Computed properties of Sb2Te3 (P21/m)

Sb2Te3 was modelled from Sb2Se3 (P21/m) by replacing Se by Te.

HSE06: hybrid DFT (our DFT code), gave the structure
r2SCAN: meta-GGA DFT (our DFT code), relaxed for itself
MACE-MPA-0: machine-learned potential, relaxed for itself
r2SCAN+rVV10: meta-GGA DFT (our DFT code), relaxed for itself

Computing times, on virtual CPUs of a shared AMD EPYC server
Method | k-points | One run
HSE06 (our DFT code) | 4×6×3 | 97 s on 6 CPUs
HSE06 (VASP) | 3×4×2 | not given
r2SCAN (our DFT code) | 4×6×3 | 1.7 min on 1 CPU
r2SCAN+rVV10 (our DFT code) | 4×6×3 | 55 s on 1 CPU
HISS (our DFT code) | 3×4×2 | 1.7 min on 2 CPUs
MACE-MPA-0 | n/a | under 1 s on 1 CPU
One run is the wall time to compute the 10-atom cell from scratch, at fixed geometry with those k-points, plus any analysis of its bands, orbitals and charges, which differs between methods. Semilocal runs correct the energies, forces and stresses of HSE06 (VASP) and HISS (our DFT code) for a coarse k-mesh, and a single run's time leaves them out.

Spin-orbit coupling is left out of the properties listed below, though the crystal holds Sb and Te.

Property | HSE06 | r2SCAN | MACE-MPA-0 | r2SCAN+rVV10
Band gap (eV) | 0.39 | 0.27 | n/a | 0.22
Formation energy (eV/atom) | −0.098 | −0.100 | −0.133 | −0.091
Volume per atom (Å³) | 35.49 | 35.74 | 35.72 | 34.46
Bulk modulus (GPa) | n/a | n/a | 18 | n/a
Shear modulus (GPa) | n/a | n/a | 9 | n/a
Debye temperature from elasticity (K) | n/a | n/a | 123 | n/a

In HSE06 the gap is indirect. PBEsol+D4 in our DFT code has no result, as it relaxes the parent to another structure. TM in the program VASP has no result, as it relaxes the parent to another structure.

A sample of this composition has been made, with a cell that fits R-3m (Das et al., 2016).

At 0 K, PBEsol in the program VASP finds no imaginary vibration at the zone centre.

Monoclinic, P21/m (No. 11), with a = 7.515 Å, b = 4.254 Å, c = 11.311 Å, β = 101.0°
Te 2e (0.466, 1/4, 0.6567), 2e (0.237, 1/4, 0.9788), 2e (0.037, 1/4, 0.3266)
Sb 2e (0.131, 3/4, 0.1426), 2e (0.736, 1/4, 0.5021)

Sb has 6 Te at 2.84 to 3.42 Å.